Trigonal Hg6ZnS2Se5 from first principles

This crystal was derived from Cd6ZnS2Se5 (R3m; itself made from CdSe by substitution) by replacing Cd by Hg.

Method
r2SCAN: meta-GGA DFT (our DFT code), gave the structure
PBE0: hybrid DFT (our DFT code), relaxed for itself
PBEsol: plane-wave DFT (our DFT code), relaxed for itself

Computing times, on virtual CPUs of a shared AMD EPYC server
Method | k-points | One run
r2SCAN (our DFT code) | 7×7×7 | 3.1 min on 2 CPUs
PBEsol (our DFT code) | 7×7×7 | 1.9 min on 2 CPUs
MS-PBEl (VASP) | 7×7×7 | not given
r2SCAN+SOC (our DFT code) | 7×7×7 | 3.9 min on 8 CPUs
PBE0 (our DFT code) | 4×4×4 | 98 s on 6 CPUs
HSE06 (our DFT code) | 4×4×4 | 88 s on 6 CPUs
One run is the wall time to compute the 14-atom cell from scratch, at fixed geometry with those k-points, plus any analysis of its bands, orbitals and charges, which differs between methods. Semilocal runs correct the energies, forces and stresses of PBE0 (our DFT code) and HSE06 (our DFT code) for a coarse k-mesh, and a single run's time leaves them out.

Spin-orbit coupling is left out of the properties listed below, though the crystal holds Hg. The formation energy's elemental references include the S8 molecule. PBE0 is a global hybrid on PBE. PBE0 typically makes a semiconductor's gap 0.5 eV too wide.

Structure
The crystal is trigonal (R3m). Its primitive cell in POSCAR format:
Hg6ZnS2Se5
1.0
2.13 3.6892 0
-2.13 3.6892 0
0 -2.4595 24.5084
S Zn Se Hg
2 1 5 6
Direct
0.6055 0.6055 0.8164
0.7508 0.7508 0.2525
0.8574 0.8574 0.5721
0.3195 0.3195 0.9585
0.8907 0.8907 0.672
0.1815 0.1815 0.5446
0.4649 0.4649 0.3947
0.0358 0.0358 0.1075
0.9998 0.9998 0.9993
0.2832 0.2832 0.8496
0.5708 0.5708 0.7124
0.1453 0.1453 0.4359
0.4286 0.4286 0.2859
0.7162 0.7162 0.1485

Zn has 4 Se at 2.45 to 2.55 Å.

Stability
At 0 K, r2SCAN finds no imaginary vibration at the zone centre.

Properties
Band gap (eV): r2SCAN gives 0.00, PBE0 gives 0.65, PBEsol gives 0.00
Formation energy (eV/atom): r2SCAN gives −0.315, PBEsol gives −0.256
Volume per atom (Å³): r2SCAN gives 27.51, PBE0 gives 27.45, PBEsol gives 26.86
Bulk modulus (GPa): PBEsol gives 55
Shear modulus (GPa): PBEsol gives 16
Debye temperature from elasticity (K): PBEsol gives 160

It has no band gap in r2SCAN.